Relaxed structures: LiFePO4

In LiFePO4, every P atom was replaced by As or Sb. Each began in the structure of LiFePO4, and the atoms and the lattice relaxed within its symmetry.

LiFeAsO4 (Pnma), spin-polarized, not the ground state, relaxed in PBEsol (VASP):
{"group": "Pnma", "cell": {"a": 10.482, "b": 6.015, "c": 4.88}, "sites": [["As", "4c", 0.0936, 0.25, 0.4414], ["Fe", "4c", 0.2236, 0.75, 0.4887], ["Li", "4a", 0, 0, 0], ["O", "4c", 0.0561, 0.75, 0.7074], ["O", "4c", 0.0944, 0.25, 0.7917], ["O", "8d", 0.1713, 0.0282, 0.2837]]}

LiFeAsO4 (Pnma), held on the lattice of LiFePO4, spin-polarized, relaxed in PBEsol (VASP):
{"group": "Pnma", "cell": {"a": 10.231, "b": 5.963, "c": 4.68}, "sites": [["As", "4c", 0.0909, 0.25, 0.4332], ["Fe", "4c", 0.2245, 0.75, 0.4806], ["Li", "4a", 0, 0, 0], ["O", "4c", 0.0619, 0.75, 0.7207], ["O", "4c", 0.0904, 0.25, 0.7946], ["O", "8d", 0.1685, 0.0251, 0.2707]]}
